Relaxed structures: Mo2SeTe3

One point defect at a time was put into a sheet of Mo2SeTe3: Mo-on-Se antisite; Te vacancy (site 1 of 3); Te vacancy (site 2 of 3). The perfect cell has 36 atoms. Its lattice was held, and the atoms relaxed.

A sheet of Mo2SeTe3, relaxed in PBEsol:
36
Lattice="9.9737 6.2781 0 -9.9737 6.2781 0 0 0 16.9322" pbc="T T F"
Se -8.311 5.64 6.516
Se -4.987 5.64 6.516
Se -1.662 5.64 6.516
Se 1.662 5.64 6.516
Se 4.987 5.64 6.516
Se 8.311 5.64 6.516
Te -3.325 2.432 6.824
Te 0 2.432 6.824
Te 3.325 2.432 6.824
Te -3.325 8.71 6.824
Te 0 8.71 6.824
Te 3.325 8.71 6.824
Mo 0 0.003 8.261
Mo -6.649 6.281 8.261
Mo -3.325 6.281 8.261
Mo 0 6.281 8.261
Mo 3.325 6.281 8.261
Mo 6.649 6.281 8.261
Mo -4.987 4.011 8.434
Mo -1.662 4.011 8.434
Mo 1.662 4.011 8.434
Mo 4.987 4.011 8.434
Mo -1.662 10.289 8.434
Mo 1.662 10.289 8.434
Te -1.662 1.598 9.84
Te 1.662 1.598 9.84
Te -4.987 7.876 9.84
Te -1.662 7.876 9.84
Te 1.662 7.876 9.84
Te 4.987 7.876 9.84
Te -6.649 4.665 10.417
Te -3.325 4.665 10.417
Te 0 4.665 10.417
Te 3.325 4.665 10.417
Te 6.649 4.665 10.417
Te 0 10.943 10.417

A sheet of Mo2SeTe3, relaxed in r2SCAN:
36
Lattice="10.2768 6.3061 0 -10.2768 6.3061 0 0 0 16.9322" pbc="T T F"
Se -8.564 5.68 6.525
Se -5.138 5.68 6.525
Se -1.713 5.68 6.525
Se 1.713 5.68 6.525
Se 5.138 5.68 6.525
Se 8.564 5.68 6.525
Te -3.426 2.467 6.826
Te 0 2.467 6.826
Te 3.426 2.467 6.826
Te -3.426 8.773 6.826
Te 0 8.773 6.826
Te 3.426 8.773 6.826
Mo -6.851 6.301 8.253
Mo -3.426 6.301 8.253
Mo 0 6.301 8.253
Mo 3.426 6.301 8.253
Mo 6.851 6.301 8.253
Mo 0 12.607 8.253
Mo -5.138 4.038 8.444
Mo -1.713 4.038 8.444
Mo 1.713 4.038 8.444
Mo 5.138 4.038 8.444
Mo -1.713 10.344 8.444
Mo 1.713 10.344 8.444
Te -1.713 1.581 9.832
Te 1.713 1.581 9.832
Te -5.138 7.887 9.832
Te -1.713 7.887 9.832
Te 1.713 7.887 9.832
Te 5.138 7.887 9.832
Te -6.851 4.67 10.413
Te -3.426 4.67 10.413
Te 0 4.67 10.413
Te 3.426 4.67 10.413
Te 6.851 4.67 10.413
Te 0 10.976 10.413

A neutral Mo-on-Se antisite in a sheet of Mo2SeTe3, 36-atom cell, relaxed in PBEsol:
36
Lattice="9.9737 6.2781 0 -9.9737 6.2781 0 0 0 16.9322" pbc="T T F"
Se -8.311 5.589 6.434
Se -4.952 5.592 6.471
Se 8.276 5.592 6.471
Se -1.474 5.619 6.577
Se 4.799 5.619 6.577
Mo 1.662 6.143 6.64
Te -3.303 2.426 6.818
Te 0.023 2.453 6.766
Te 3.302 2.453 6.766
Te 0.088 8.619 6.795
Te 3.236 8.619 6.795
Te -3.346 8.704 6.818
Mo -6.67 6.251 8.185
Mo -3.304 6.258 8.222
Mo 6.628 6.258 8.222
Mo 0.021 12.529 8.185
Mo 1.662 4.061 8.34
Mo -4.943 3.993 8.413
Mo 0.093 6.326 8.445
Mo 3.232 6.326 8.445
Mo -1.706 10.271 8.413
Mo 1.662 10.287 8.408
Mo -1.607 3.982 8.452
Mo 4.932 3.982 8.452
Te -1.658 1.545 9.796
Te 1.662 1.56 9.755
Te -4.991 7.823 9.796
Te -1.734 7.908 9.893
Te 5.059 7.908 9.893
Te 1.662 7.985 10.033
Te -6.64 4.691 10.369
Te -3.303 4.693 10.389
Te 6.628 4.693 10.389
Te -0.009 10.969 10.369
Te 0.045 4.55 10.481
Te 3.279 4.55 10.481

A neutral Te vacancy (site 1 of 3) in a sheet of Mo2SeTe3, 36-atom cell, relaxed in PBEsol:
35
Lattice="9.9737 6.2781 0 -9.9737 6.2781 0 0 0 16.9322" pbc="T T F"
Se -1.702 5.664 6.43
Se 1.702 5.664 6.43
Se -8.29 5.61 6.532
Se 8.29 5.61 6.532
Se -5.014 5.636 6.558
Se 5.014 5.636 6.558
Te 0 2.353 6.722
Te 0 8.735 6.825
Te -3.32 2.452 6.864
Te 3.32 2.452 6.864
Te -3.36 8.734 6.857
Te 3.36 8.734 6.857
Mo 0 6.183 8.177
Mo -3.307 6.284 8.248
Mo 3.307 6.284 8.248
Mo 0 12.509 8.237
Mo -1.516 4.042 8.335
Mo 1.516 4.042 8.335
Mo -6.674 6.3 8.306
Mo 6.674 6.3 8.306
Mo -4.965 4.039 8.488
Mo 4.965 4.039 8.488
Mo -1.647 10.27 8.466
Mo 1.647 10.27 8.466
Te -1.559 1.656 9.814
Te 1.559 1.656 9.814
Te -1.605 7.827 9.847
Te 1.605 7.827 9.847
Te -4.988 7.879 9.864
Te 4.988 7.879 9.864
Te -3.101 4.656 10.381
Te 3.101 4.656 10.381
Te 0 10.954 10.444
Te -6.632 4.669 10.457
Te 6.632 4.669 10.457

A neutral Te vacancy (site 1 of 3) in a sheet of Mo2SeTe3, 36-atom cell, relaxed in r2SCAN:
35
Lattice="10.2768 6.3061 0 -10.2768 6.3061 0 0 0 16.9322" pbc="T T F"
Se -1.739 5.688 6.434
Se 1.739 5.688 6.434
Se -8.548 5.656 6.538
Se 8.548 5.656 6.538
Se -5.164 5.686 6.576
Se 5.164 5.686 6.576
Te 0 2.402 6.718
Te 0 8.792 6.819
Te -3.414 2.488 6.869
Te 3.414 2.488 6.869
Te -3.454 8.792 6.861
Te 3.454 8.792 6.861
Mo 0 6.215 8.175
Mo -3.389 6.3 8.241
Mo 3.389 6.3 8.241
Mo 0 12.563 8.233
Mo -1.558 4.069 8.345
Mo 1.558 4.069 8.345
Mo -6.893 6.324 8.303
Mo 6.893 6.324 8.303
Mo -5.129 4.062 8.496
Mo 5.129 4.062 8.496
Mo -1.69 10.324 8.468
Mo 1.69 10.324 8.468
Te -1.606 1.642 9.815
Te 1.606 1.642 9.815
Te -1.649 7.833 9.841
Te 1.649 7.833 9.841
Te -5.136 7.888 9.851
Te 5.136 7.888 9.851
Te -6.849 4.672 10.449
Te -3.218 4.657 10.373
Te 3.218 4.657 10.373
Te 6.849 4.672 10.449
Te 0 10.981 10.437

A neutral Te vacancy (site 2 of 3) in a sheet of Mo2SeTe3, 36-atom cell, relaxed in PBEsol:
35
Lattice="9.9737 6.2781 0 -9.9737 6.2781 0 0 0 16.9322" pbc="T T F"
Se -4.938 5.604 6.509
Se -1.643 5.645 6.515
Se 4.967 5.645 6.515
Se 8.262 5.604 6.509
Se -8.311 5.682 6.504
Se 1.662 5.665 6.527
Te -3.309 2.432 6.824
Te -0.009 2.423 6.791
Te 3.334 2.423 6.791
Te -3.34 8.71 6.824
Te -0.003 8.725 6.845
Te 3.327 8.725 6.845
Mo -6.572 6.256 8.207
Mo 9.896 6.256 8.207
Mo -3.278 6.28 8.266
Mo 0.005 6.283 8.274
Mo 3.32 6.283 8.274
Mo 6.603 6.28 8.266
Mo -1.636 4.022 8.441
Mo 1.662 3.986 8.357
Mo 4.96 4.022 8.441
Mo 1.662 10.368 8.444
Mo -4.955 4.018 8.457
Mo -1.694 10.296 8.457
Te 1.662 7.909 9.843
Te -1.514 1.572 9.852
Te -5.136 7.85 9.852
Te -1.69 7.872 9.869
Te 5.015 7.872 9.869
Te 0.05 4.6 10.406
Te 3.275 4.6 10.406
Te -6.635 4.721 10.417
Te -3.289 4.668 10.432
Te 6.613 4.668 10.432
Te -0.014 11 10.417

A neutral Te vacancy (site 2 of 3) in a sheet of Mo2SeTe3, 36-atom cell, relaxed in r2SCAN:
35
Lattice="10.2768 6.3061 0 -10.2768 6.3061 0 0 0 16.9322" pbc="T T F"
Se -5.068 5.63 6.511
Se 8.493 5.63 6.511
Se -8.564 5.724 6.537
Se -1.694 5.691 6.524
Se 1.713 5.744 6.533
Se 5.119 5.691 6.524
Te -3.403 2.456 6.818
Te -0.009 2.451 6.804
Te 3.435 2.451 6.804
Te -3.449 8.762 6.818
Te -0.014 8.786 6.853
Te 3.44 8.786 6.853
Mo -6.736 6.261 8.195
Mo 10.162 6.261 8.195
Mo 1.713 4.044 8.342
Mo -3.375 6.302 8.268
Mo -0.004 6.315 8.273
Mo 3.43 6.315 8.273
Mo 6.801 6.302 8.268
Mo -1.685 4.051 8.446
Mo 5.111 4.051 8.446
Mo -5.08 4.034 8.461
Mo -1.771 10.34 8.461
Mo 1.713 10.412 8.454
Te -1.573 1.559 9.846
Te -5.279 7.865 9.846
Te 1.713 7.928 9.835
Te -1.741 7.891 9.868
Te 5.166 7.891 9.868
Te 0.058 4.595 10.39
Te 3.367 4.595 10.39
Te -6.83 4.723 10.402
Te -3.382 4.665 10.432
Te 6.808 4.665 10.432
Te -0.021 11.029 10.402
